Relaxed structures: NpPd2Ge2

In NpPd2Ge2, every Pd atom was replaced by Rh or Pt. Each began in the structure of NpPd2Ge2, and the atoms and the lattice relaxed within its symmetry.

NpPd2Ge2 (I4/mmm), spin-polarized, relaxed in BEEF-vdW (VASP):
{"group": "I4/mmm", "cell": {"a": 4.242, "c": 10.609}, "sites": [["Ge", "4e", 0, 0, 0.3838], ["Np", "2a", 0, 0, 0], ["Pd", "4d", 0, 0.5, 0.25]]}

NpPd2Ge2 (I4/mmm), spin-polarized, relaxed in r2SCAN (VASP):
{"group": "I4/mmm", "cell": {"a": 4.228, "c": 10.408}, "sites": [["Ge", "4e", 0, 0, 0.3818], ["Np", "2a", 0, 0, 0], ["Pd", "4d", 0, 0.5, 0.25]]}

NpPd2Ge2 (I4/mmm), spin-polarized, relaxed in HISS (our DFT code) (doubtful: it relaxed to a cell whose proportions differ from the given one's by over 8%):
{"group": "I4/mmm", "cell": {"a": 4.306, "c": 10.128}, "sites": [["Ge", "4e", 0, 0, 0.3785], ["Np", "2a", 0, 0, 0], ["Pd", "4d", 0, 0.5, 0.25]]}

NpPd2Ge2 (I4/mmm), spin-polarized, relaxed in HSE06 (our DFT code):
{"group": "I4/mmm", "cell": {"a": 4.294, "c": 10.203}, "sites": [["Ge", "4e", 0, 0, 0.3788], ["Np", "2a", 0, 0, 0], ["Pd", "4d", 0, 0.5, 0.25]]}

NpRh2Ge2 (I4/mmm), spin-polarized, relaxed in r2SCAN (VASP):
{"group": "I4/mmm", "cell": {"a": 4.116, "c": 10.574}, "sites": [["Ge", "4e", 0, 0, 0.3758], ["Np", "2a", 0, 0, 0], ["Rh", "4d", 0, 0.5, 0.25]]}

NpRh2Ge2 (I4/mmm), spin-polarized, relaxed in HISS (our DFT code):
{"group": "I4/mmm", "cell": {"a": 4.113, "c": 10.518}, "sites": [["Ge", "4e", 0, 0, 0.3737], ["Np", "2a", 0, 0, 0], ["Rh", "4d", 0, 0.5, 0.25]]}

NpRh2Ge2 (I4/mmm), spin-polarized, relaxed in HSE06 (our DFT code):
{"group": "I4/mmm", "cell": {"a": 4.111, "c": 10.576}, "sites": [["Ge", "4e", 0, 0, 0.3744], ["Np", "2a", 0, 0, 0], ["Rh", "4d", 0, 0.5, 0.25]]}

NpPt2Ge2 (I4/mmm), spin-polarized, not the ground state, unstable to distortion according to a learned potential, relaxed in BEEF-vdW (VASP):
{"group": "I4/mmm", "cell": {"a": 4.312, "c": 10.385}, "sites": [["Ge", "4e", 0, 0, 0.3803], ["Np", "2a", 0, 0, 0], ["Pt", "4d", 0, 0.5, 0.25]]}

NpPt2Ge2 (I4/mmm), spin-polarized, not the ground state, unstable to distortion according to a learned potential, relaxed in r2SCAN (VASP) (doubtful: it relaxed to a cell whose proportions differ from the given one's by over 8%):
{"group": "I4/mmm", "cell": {"a": 4.303, "c": 10.197}, "sites": [["Ge", "4e", 0, 0, 0.3781], ["Np", "2a", 0, 0, 0], ["Pt", "4d", 0, 0.5, 0.25]]}

NpPt2Ge2 (I4/mmm), spin-polarized, not the ground state, unstable to distortion according to a learned potential, relaxed in HISS (our DFT code) (doubtful: it relaxed to a cell whose proportions differ from the given one's by over 8%):
{"group": "I4/mmm", "cell": {"a": 4.344, "c": 10.027}, "sites": [["Ge", "4e", 0, 0, 0.3754], ["Np", "2a", 0, 0, 0], ["Pt", "4d", 0, 0.5, 0.25]]}

NpPt2Ge2 (I4/mmm), spin-polarized, not the ground state, unstable to distortion according to a learned potential, relaxed in HSE06 (our DFT code) (doubtful: it relaxed to a cell whose proportions differ from the given one's by over 8%):
{"group": "I4/mmm", "cell": {"a": 4.341, "c": 10.089}, "sites": [["Ge", "4e", 0, 0, 0.376], ["Np", "2a", 0, 0, 0], ["Pt", "4d", 0, 0.5, 0.25]]}
